Relaxed structures: Sr3Ta2TiO9

A uniaxial stress strained Sr3Ta2TiO9 along [11-20]. Positive strain is tensile. Indices refer to the conventional cell of the ordered crystal (P-3m1). On the cubic axes of the simpler crystal in which Ti and Ta aren't told apart, [11-20] is of the type <110>. The atoms and the rest of the lattice relaxed, so that the only stress is the imposed one.

Sr3Ta2TiO9 (P-3m1), relaxed in PBEsol (Quantum ESPRESSO):
{"group": "P-3m1", "cell": {"a": 5.628, "c": 6.9}, "sites": [["O", "3e", 0, 0.5, 0], ["O", "6i", 0.166, 0.3319, 0.6656], ["Sr", "1a", 0, 0, 0], ["Sr", "2d", "1/3", "2/3", 0.3404], ["Ta", "2d", "1/3", "2/3", 0.8276], ["Ti", "1b", 0, 0, 0.5]]}

Sr3Ta2TiO9 (P-3m1), relaxed in PBEsol+D3(BJ)-ATM (our DFT code):
{"group": "P-3m1", "cell": {"a": 5.598, "c": 6.863}, "sites": [["O", "3e", 0, 0.5, 0], ["O", "6i", 0.1658, 0.3315, 0.6655], ["Sr", "1a", 0, 0, 0], ["Sr", "2d", "1/3", "2/3", 0.3399], ["Ta", "2d", "1/3", "2/3", 0.8275], ["Ti", "1b", 0, 0, 0.5]]}

Sr3Ta2TiO9 (P-3m1), relaxed in mBEEF (VASP):
{"group": "P-3m1", "cell": {"a": 5.656, "c": 6.93}, "sites": [["O", "3e", 0, 0.5, 0], ["O", "6i", 0.1669, 0.3338, 0.6668], ["Sr", "1a", 0, 0, 0], ["Sr", "2d", "1/3", "2/3", 0.3391], ["Ta", "2d", "1/3", "2/3", 0.8279], ["Ti", "1b", 0, 0, 0.5]]}

Sr3Ta2TiO9 (P-3m1), relaxed in r2SCAN+D3(BJ) (our DFT code):
{"group": "P-3m1", "cell": {"a": 5.633, "c": 6.906}, "sites": [["O", "3e", 0, 0.5, 0], ["O", "6i", 0.1664, 0.3328, 0.6663], ["Sr", "1a", 0, 0, 0], ["Sr", "2d", "1/3", "2/3", 0.3396], ["Ta", "2d", "1/3", "2/3", 0.8275], ["Ti", "1b", 0, 0, 0.5]]}

Sr3Ta2TiO9 (P-3m1), relaxed in HSE06 (our DFT code):
{"group": "P-3m1", "cell": {"a": 5.637, "c": 6.91}, "sites": [["O", "3e", 0, 0.5, 0], ["O", "6i", 0.1663, 0.3326, 0.666], ["Sr", "1a", 0, 0, 0], ["Sr", "2d", "1/3", "2/3", 0.3402], ["Ta", "2d", "1/3", "2/3", 0.8277], ["Ti", "1b", 0, 0, 0.5]]}

Sr3Ta2TiO9 (P-3m1), relaxed in LDA (SIESTA):
{"group": "P-3m1", "cell": {"a": 5.578, "c": 6.839}, "sites": [["O", "3e", 0, 0.5, 0], ["O", "6i", 0.1658, 0.3317, 0.6657], ["Sr", "1a", 0, 0, 0], ["Sr", "2d", "1/3", "2/3", 0.3393], ["Ta", "2d", "1/3", "2/3", 0.8277], ["Ti", "1b", 0, 0, 0.5]]}

Sr3Ta2TiO9 (P-3m1), -0.8% uniaxial strain along [11-20], relaxed in r2SCAN (our DFT code):
{"group": "C2/m", "cell": {"a": 9.804, "b": 5.604, "c": 6.944, "beta": 90.12}, "sites": [["O", "2b", 0, 0.5, 0], ["O", "4e", 0.25, 0.25, 0], ["O", "4i", 0.1667, 0, 0.6662], ["O", "8j", 0.0831, 0.2496, 0.3336], ["Sr", "2a", 0, 0, 0], ["Sr", "4i", 0.1663, 0.5, 0.6599], ["Ta", "4i", 0.1667, 0.5, 0.1724], ["Ti", "2c", 0, 0, 0.5]]}

Sr3Ta2TiO9 (P-3m1), -0.8% uniaxial strain along [11-20], relaxed in PBEsol (Quantum ESPRESSO):
{"group": "C2/m", "cell": {"a": 9.768, "b": 5.583, "c": 6.921, "beta": 90.15}, "sites": [["O", "2b", 0, 0.5, 0], ["O", "4e", 0.25, 0.25, 0], ["O", "4i", 0.1662, 0, 0.6654], ["O", "8j", 0.0828, 0.2488, 0.3344], ["Sr", "2a", 0, 0, 0], ["Sr", "4i", 0.1663, 0.5, 0.6592], ["Ta", "4i", 0.1667, 0.5, 0.1723], ["Ti", "2c", 0, 0, 0.5]]}

Sr3Ta2TiO9 (P-3m1), -0.8% uniaxial strain along [11-20], relaxed in PBEsol+D3(BJ)-ATM (our DFT code):
{"group": "C2/m", "cell": {"a": 9.715, "b": 5.553, "c": 6.884, "beta": 90.16}, "sites": [["O", "2b", 0, 0.5, 0], ["O", "4e", 0.25, 0.25, 0], ["O", "4i", 0.166, 0, 0.6652], ["O", "8j", 0.0827, 0.2485, 0.3345], ["Sr", "2a", 0, 0, 0], ["Sr", "4i", 0.1663, 0.5, 0.6597], ["Ta", "4i", 0.1667, 0.5, 0.1725], ["Ti", "2c", 0, 0, 0.5]]}

Sr3Ta2TiO9 (P-3m1), -0.8% uniaxial strain along [11-20], relaxed in mBEEF (VASP):
{"group": "C2/m", "cell": {"a": 9.816, "b": 5.611, "c": 6.948, "beta": 90.1}, "sites": [["O", "2b", 0, 0.5, 0], ["O", "4e", 0.25, 0.25, 0], ["O", "4i", 0.167, 0, 0.6667], ["O", "8j", 0.0833, 0.2501, 0.3333], ["Sr", "2a", 0, 0, 0], ["Sr", "4i", 0.1664, 0.5, 0.6606], ["Ta", "4i", 0.1667, 0.5, 0.172], ["Ti", "2c", 0, 0, 0.5]]}

Sr3Ta2TiO9 (P-3m1), -0.8% uniaxial strain along [11-20], relaxed in r2SCAN+D3(BJ) (our DFT code):
{"group": "C2/m", "cell": {"a": 9.776, "b": 5.588, "c": 6.925, "beta": 90.13}, "sites": [["O", "2b", 0, 0.5, 0], ["O", "4e", 0.25, 0.25, 0], ["O", "4i", 0.1666, 0, 0.6661], ["O", "8j", 0.083, 0.2494, 0.3337], ["Sr", "2a", 0, 0, 0], ["Sr", "4i", 0.1663, 0.5, 0.66], ["Ta", "4i", 0.1667, 0.5, 0.1724], ["Ti", "2c", 0, 0, 0.5]]}

Sr3Ta2TiO9 (P-3m1), -0.8% uniaxial strain along [11-20], relaxed in HSE06 (our DFT code):
{"group": "C2/m", "cell": {"a": 9.783, "b": 5.592, "c": 6.93, "beta": 90.13}, "sites": [["O", "2b", 0, 0.5, 0], ["O", "4e", 0.25, 0.25, 0], ["O", "4i", 0.1665, 0, 0.6658], ["O", "8j", 0.083, 0.2492, 0.3341], ["Sr", "2a", 0, 0, 0], ["Sr", "4i", 0.1663, 0.5, 0.6595], ["Ta", "4i", 0.1667, 0.5, 0.1722], ["Ti", "2c", 0, 0, 0.5]]}

Sr3Ta2TiO9 (P-3m1), -0.8% uniaxial strain along [11-20], relaxed in LDA (SIESTA):
{"group": "C2/m", "cell": {"a": 9.679, "b": 5.533, "c": 6.859, "beta": 90.15}, "sites": [["O", "2b", 0, 0.5, 0], ["O", "4e", 0.25, 0.25, 0], ["O", "4i", 0.166, 0, 0.6656], ["O", "8j", 0.0828, 0.2486, 0.3343], ["Sr", "2a", 0, 0, 0], ["Sr", "4i", 0.1664, 0.5, 0.6603], ["Ta", "4i", 0.1667, 0.5, 0.1723], ["Ti", "2c", 0, 0, 0.5]]}

Sr3Ta2TiO9 (P-3m1), -1.6% uniaxial strain along [11-20], relaxed in r2SCAN (our DFT code):
{"group": "C2/m", "cell": {"a": 9.823, "b": 5.559, "c": 6.964, "beta": 90.25}, "sites": [["O", "2b", 0, 0.5, 0], ["O", "4e", 0.25, 0.25, 0], ["O", "4i", 0.1669, 0, 0.666], ["O", "8j", 0.0829, 0.2494, 0.3336], ["Sr", "2a", 0, 0, 0], ["Sr", "4i", 0.166, 0.5, 0.6596], ["Ta", "4i", 0.1666, 0.5, 0.1723], ["Ti", "2c", 0, 0, 0.5]]}

Sr3Ta2TiO9 (P-3m1), -1.6% uniaxial strain along [11-20], relaxed in PBEsol (Quantum ESPRESSO):
{"group": "C2/m", "cell": {"a": 9.787, "b": 5.538, "c": 6.941, "beta": 90.3}, "sites": [["O", "2b", 0, 0.5, 0], ["O", "4e", 0.25, 0.25, 0], ["O", "4i", 0.1664, 0, 0.6651], ["O", "8j", 0.0826, 0.2486, 0.3343], ["Sr", "2a", 0, 0, 0], ["Sr", "4i", 0.1659, 0.5, 0.6588], ["Ta", "4i", 0.1666, 0.5, 0.1723], ["Ti", "2c", 0, 0, 0.5]]}

Sr3Ta2TiO9 (P-3m1), -1.6% uniaxial strain along [11-20], relaxed in PBEsol+D3(BJ)-ATM (our DFT code):
{"group": "C2/m", "cell": {"a": 9.734, "b": 5.508, "c": 6.905, "beta": 90.32}, "sites": [["O", "2b", 0, 0.5, 0], ["O", "4e", 0.25, 0.25, 0], ["O", "4i", 0.1662, 0, 0.665], ["O", "8j", 0.0825, 0.2484, 0.3345], ["Sr", "2a", 0, 0, 0], ["Sr", "4i", 0.1659, 0.5, 0.6593], ["Ta", "4i", 0.1666, 0.5, 0.1725], ["Ti", "2c", 0, 0, 0.5]]}

Sr3Ta2TiO9 (P-3m1), -1.6% uniaxial strain along [11-20], relaxed in mBEEF (VASP):
{"group": "C2/m", "cell": {"a": 9.835, "b": 5.566, "c": 6.966, "beta": 90.2}, "sites": [["O", "2b", 0, 0.5, 0], ["O", "4e", 0.25, 0.25, 0], ["O", "4i", 0.1672, 0, 0.6665], ["O", "8j", 0.0831, 0.2498, 0.3333], ["Sr", "2a", 0, 0, 0], ["Sr", "4i", 0.1661, 0.5, 0.6602], ["Ta", "4i", 0.1667, 0.5, 0.172], ["Ti", "2c", 0, 0, 0.5]]}

Sr3Ta2TiO9 (P-3m1), -1.6% uniaxial strain along [11-20], relaxed in r2SCAN+D3(BJ) (our DFT code):
{"group": "C2/m", "cell": {"a": 9.795, "b": 5.543, "c": 6.945, "beta": 90.26}, "sites": [["O", "2b", 0, 0.5, 0], ["O", "4e", 0.25, 0.25, 0], ["O", "4i", 0.1668, 0, 0.6659], ["O", "8j", 0.0828, 0.2492, 0.3337], ["Sr", "2a", 0, 0, 0], ["Sr", "4i", 0.166, 0.5, 0.6597], ["Ta", "4i", 0.1667, 0.5, 0.1724], ["Ti", "2c", 0, 0, 0.5]]}

Sr3Ta2TiO9 (P-3m1), -1.6% uniaxial strain along [11-20], relaxed in HSE06 (our DFT code):
{"group": "C2/m", "cell": {"a": 9.802, "b": 5.547, "c": 6.95, "beta": 90.27}, "sites": [["O", "2b", 0, 0.5, 0], ["O", "4e", 0.25, 0.25, 0], ["O", "4i", 0.1666, 0, 0.6656], ["O", "8j", 0.0828, 0.2491, 0.3341], ["Sr", "2a", 0, 0, 0], ["Sr", "4i", 0.1659, 0.5, 0.6591], ["Ta", "4i", 0.1667, 0.5, 0.1722], ["Ti", "2c", 0, 0, 0.5]]}

Sr3Ta2TiO9 (P-3m1), -1.6% uniaxial strain along [11-20], relaxed in LDA (SIESTA):
{"group": "C2/m", "cell": {"a": 9.699, "b": 5.488, "c": 6.879, "beta": 90.3}, "sites": [["O", "2b", 0, 0.5, 0], ["O", "4e", 0.25, 0.25, 0], ["O", "4i", 0.1662, 0, 0.6653], ["O", "8j", 0.0826, 0.2484, 0.3342], ["Sr", "2a", 0, 0, 0], ["Sr", "4i", 0.1661, 0.5, 0.66], ["Ta", "4i", 0.1666, 0.5, 0.1722], ["Ti", "2c", 0, 0, 0.5]]}

Sr3Ta2TiO9 (P-3m1), -2.4% uniaxial strain along [11-20], relaxed in r2SCAN (our DFT code):
{"group": "C2/m", "cell": {"a": 9.843, "b": 5.513, "c": 6.984, "beta": 90.38}, "sites": [["O", "2b", 0, 0.5, 0], ["O", "4e", 0.25, 0.25, 0], ["O", "4i", 0.1671, 0, 0.6658], ["O", "8j", 0.0827, 0.2492, 0.3335], ["Sr", "2a", 0, 0, 0], ["Sr", "4i", 0.1657, 0.5, 0.6592], ["Ta", "4i", 0.1666, 0.5, 0.1723], ["Ti", "2c", 0, 0, 0.5]]}

Sr3Ta2TiO9 (P-3m1), -2.4% uniaxial strain along [11-20], relaxed in PBEsol (Quantum ESPRESSO):
{"group": "C2/m", "cell": {"a": 9.807, "b": 5.493, "c": 6.963, "beta": 90.46}, "sites": [["O", "2b", 0, 0.5, 0], ["O", "4e", 0.25, 0.25, 0], ["O", "4i", 0.1666, 0, 0.6649], ["O", "8j", 0.0823, 0.2485, 0.3343], ["Sr", "2a", 0, 0, 0], ["Sr", "4i", 0.1656, 0.5, 0.6584], ["Ta", "4i", 0.1666, 0.5, 0.1723], ["Ti", "2c", 0, 0, 0.5]]}

Sr3Ta2TiO9 (P-3m1), -2.4% uniaxial strain along [11-20], relaxed in PBEsol+D3(BJ)-ATM (our DFT code):
{"group": "C2/m", "cell": {"a": 9.754, "b": 5.464, "c": 6.926, "beta": 90.48}, "sites": [["O", "2b", 0, 0.5, 0], ["O", "4e", 0.25, 0.25, 0], ["O", "4i", 0.1664, 0, 0.6647], ["O", "8j", 0.0823, 0.2482, 0.3345], ["Sr", "2a", 0, 0, 0], ["Sr", "4i", 0.1656, 0.5, 0.6589], ["Ta", "4i", 0.1666, 0.5, 0.1724], ["Ti", "2c", 0, 0, 0.5]]}

Sr3Ta2TiO9 (P-3m1), -2.4% uniaxial strain along [11-20], relaxed in mBEEF (VASP):
{"group": "C2/m", "cell": {"a": 9.855, "b": 5.521, "c": 6.985, "beta": 90.3}, "sites": [["O", "2b", 0, 0.5, 0], ["O", "4e", 0.25, 0.25, 0], ["O", "4i", 0.1674, 0, 0.6664], ["O", "8j", 0.083, 0.2495, 0.3334], ["Sr", "2a", 0, 0, 0], ["Sr", "4i", 0.1658, 0.5, 0.6599], ["Ta", "4i", 0.1667, 0.5, 0.172], ["Ti", "2c", 0, 0, 0.5]]}

Sr3Ta2TiO9 (P-3m1), -2.4% uniaxial strain along [11-20], relaxed in r2SCAN+D3(BJ) (our DFT code):
{"group": "C2/m", "cell": {"a": 9.815, "b": 5.498, "c": 6.965, "beta": 90.4}, "sites": [["O", "2b", 0, 0.5, 0], ["O", "4e", 0.25, 0.25, 0], ["O", "4i", 0.1669, 0, 0.6657], ["O", "8j", 0.0827, 0.249, 0.3337], ["Sr", "2a", 0, 0, 0], ["Sr", "4i", 0.1657, 0.5, 0.6593], ["Ta", "4i", 0.1666, 0.5, 0.1724], ["Ti", "2c", 0, 0, 0.5]]}

Sr3Ta2TiO9 (P-3m1), -2.4% uniaxial strain along [11-20], relaxed in HSE06 (our DFT code):
{"group": "C2/m", "cell": {"a": 9.822, "b": 5.502, "c": 6.97, "beta": 90.41}, "sites": [["O", "2b", 0, 0.5, 0], ["O", "4e", 0.25, 0.25, 0], ["O", "4i", 0.1668, 0, 0.6654], ["O", "8j", 0.0826, 0.2489, 0.3341], ["Sr", "2a", 0, 0, 0], ["Sr", "4i", 0.1656, 0.5, 0.6587], ["Ta", "4i", 0.1667, 0.5, 0.1722], ["Ti", "2c", 0, 0, 0.5]]}

Sr3Ta2TiO9 (P-3m1), -2.4% uniaxial strain along [11-20], relaxed in LDA (SIESTA):
{"group": "C2/m", "cell": {"a": 9.719, "b": 5.444, "c": 6.899, "beta": 90.46}, "sites": [["O", "2b", 0, 0.5, 0], ["O", "4e", 0.25, 0.25, 0], ["O", "4i", 0.1663, 0, 0.6652], ["O", "8j", 0.0825, 0.2483, 0.3343], ["Sr", "2a", 0, 0, 0], ["Sr", "4i", 0.1658, 0.5, 0.6597], ["Ta", "4i", 0.1667, 0.5, 0.1722], ["Ti", "2c", 0, 0, 0.5]]}

Sr3Ta2TiO9 (P-3m1), -2.4% uniaxial strain along [11-20], other dimensions held, relaxed in r2SCAN (our DFT code):
{"group": "C2/m", "cell": {"a": 9.784, "b": 5.513, "c": 6.925, "beta": 90.0}, "sites": [["O", "2b", 0, 0.5, 0], ["O", "4e", 0.25, 0.25, 0], ["O", "4i", 0.1669, 0, 0.6656], ["O", "8j", 0.0825, 0.2488, 0.3338], ["Sr", "2a", 0, 0, 0], ["Sr", "4i", 0.166, 0.5, 0.6598], ["Ta", "4i", 0.1666, 0.5, 0.1725], ["Ti", "2c", 0, 0, 0.5]]}

Sr3Ta2TiO9 (P-3m1), -2.4% uniaxial strain along [11-20], other dimensions held, relaxed in PBEsol (Quantum ESPRESSO):
{"group": "C2/m", "cell": {"a": 9.748, "b": 5.493, "c": 6.9, "beta": 90.0}, "sites": [["O", "2b", 0, 0.5, 0], ["O", "4e", 0.25, 0.25, 0], ["O", "4i", 0.1665, 0, 0.6646], ["O", "8j", 0.0821, 0.248, 0.3345], ["Sr", "2a", 0, 0, 0], ["Sr", "4i", 0.1659, 0.5, 0.6592], ["Ta", "4i", 0.1665, 0.5, 0.1725], ["Ti", "2c", 0, 0, 0.5]]}

Sr3Ta2TiO9 (P-3m1), -2.4% uniaxial strain along [11-20], other dimensions held, relaxed in PBEsol+D3(BJ)-ATM (our DFT code):
{"group": "C2/m", "cell": {"a": 9.696, "b": 5.464, "c": 6.863, "beta": 90.0}, "sites": [["O", "2b", 0, 0.5, 0], ["O", "4e", 0.25, 0.25, 0], ["O", "4i", 0.1663, 0, 0.6645], ["O", "8j", 0.082, 0.2478, 0.3346], ["Sr", "2a", 0, 0, 0], ["Sr", "4i", 0.1659, 0.5, 0.6597], ["Ta", "4i", 0.1665, 0.5, 0.1726], ["Ti", "2c", 0, 0, 0.5]]}

Sr3Ta2TiO9 (P-3m1), -2.4% uniaxial strain along [11-20], other dimensions held, relaxed in mBEEF (VASP):
{"group": "C2/m", "cell": {"a": 9.797, "b": 5.521, "c": 6.931, "beta": 90.0}, "sites": [["O", "2b", 0, 0.5, 0], ["O", "4e", 0.25, 0.25, 0], ["O", "4i", 0.1671, 0, 0.666], ["O", "8j", 0.0827, 0.2492, 0.3337], ["Sr", "2a", 0, 0, 0], ["Sr", "4i", 0.1661, 0.5, 0.6603], ["Ta", "4i", 0.1666, 0.5, 0.1721], ["Ti", "2c", 0, 0, 0.5]]}

Sr3Ta2TiO9 (P-3m1), -2.4% uniaxial strain along [11-20], other dimensions held, relaxed in r2SCAN+D3(BJ) (our DFT code):
{"group": "C2/m", "cell": {"a": 9.757, "b": 5.498, "c": 6.906, "beta": 90.0}, "sites": [["O", "2b", 0, 0.5, 0], ["O", "4e", 0.25, 0.25, 0], ["O", "4i", 0.1668, 0, 0.6654], ["O", "8j", 0.0824, 0.2486, 0.3339], ["Sr", "2a", 0, 0, 0], ["Sr", "4i", 0.166, 0.5, 0.66], ["Ta", "4i", 0.1666, 0.5, 0.1725], ["Ti", "2c", 0, 0, 0.5]]}

Sr3Ta2TiO9 (P-3m1), -2.4% uniaxial strain along [11-20], other dimensions held, relaxed in HSE06 (our DFT code):
{"group": "C2/m", "cell": {"a": 9.764, "b": 5.502, "c": 6.91, "beta": 90.0}, "sites": [["O", "2b", 0, 0.5, 0], ["O", "4e", 0.25, 0.25, 0], ["O", "4i", "1/6", 0, 0.6652], ["O", "8j", 0.0824, 0.2485, 0.3343], ["Sr", "2a", 0, 0, 0], ["Sr", "4i", 0.1659, 0.5, 0.6594], ["Ta", "4i", 0.1666, 0.5, 0.1723], ["Ti", "2c", 0, 0, 0.5]]}

Sr3Ta2TiO9 (P-3m1), -2.4% uniaxial strain along [11-20], other dimensions held, relaxed in LDA (SIESTA):
{"group": "C2/m", "cell": {"a": 9.661, "b": 5.444, "c": 6.839, "beta": 90.0}, "sites": [["O", "2b", 0, 0.5, 0], ["O", "4e", 0.25, 0.25, 0], ["O", "4i", 0.1663, 0, 0.6649], ["O", "8j", 0.0822, 0.2479, 0.3344], ["Sr", "2a", 0, 0, 0], ["Sr", "4i", 0.166, 0.5, 0.6604], ["Ta", "4i", 0.1666, 0.5, 0.1724], ["Ti", "2c", 0, 0, 0.5]]}
